Orthorhombic AlB7Sb8 from first principles

This crystal was derived from AlB7N8 (Pmm2; itself made from BN by substitution) by replacing N by Sb.

How was it computed?
We optimised the atoms and lattice with plane-wave r2SCAN+D3(BJ) in VASP, keeping the symmetry. For comparison we relaxed it with rev-vdW-DF2 (VASP).

Computing times, on virtual CPUs of a shared Intel Xeon server
Method | k-points | One run
r2SCAN+D3(BJ) (VASP) | 8×2×5 | 4.9 min on 4 CPUs
rev-vdW-DF2 (VASP) | 8×2×5 | 2.9 min on 6 CPUs
r2SCAN+D4 (VASP) | 8×2×5 | 12 min on 2 CPUs
HSE03 (VASP) | 5×1×3 | 8.2 min on 4 CPUs
One run is the wall time to compute the 16-atom cell from scratch, at fixed geometry with those k-points, plus any analysis of its bands, orbitals and charges, which differs between methods.

The cell's proportions changed by 27% as it relaxed. A machine-learned potential finds that this structure, once disturbed, distorts and gains at least 531 meV per atom.

Where are the atoms?
The crystal is orthorhombic (Pmm2). Its primitive cell in POSCAR format:
AlB7Sb8
1.0
3.7893 0 0
0 15.4103 0
0 0 6.6418
B Sb Al
7 8 1
Direct
0.5 0.749 0.0006
0 0.5 0.1681
0.5 0.251 0.0006
0 0.7496 0.5008
0.5 0.5 0.6681
0 0.2504 0.5008
0.5 0 0.6681
0 0.7598 0.1678
0.5 0.5 0.3354
0 0.2402 0.1678
0.5 0 0.3621
0.5 0.7522 0.6686
0 0.5 0.8359
0.5 0.2478 0.6686
0 0 0.7987
0 0 0.1547

What is known of its stability?
In r2SCAN+D3(BJ) it is unstable against its elements.

What does the calculation predict?
Band gap (eV): r2SCAN+D3(BJ) gives 0.22, rev-vdW-DF2 gives 0.06
Formation energy (eV/atom): r2SCAN+D3(BJ) gives 0.878, rev-vdW-DF2 gives 0.913
Volume per atom (Å³): r2SCAN+D3(BJ) gives 24.24, rev-vdW-DF2 gives 23.91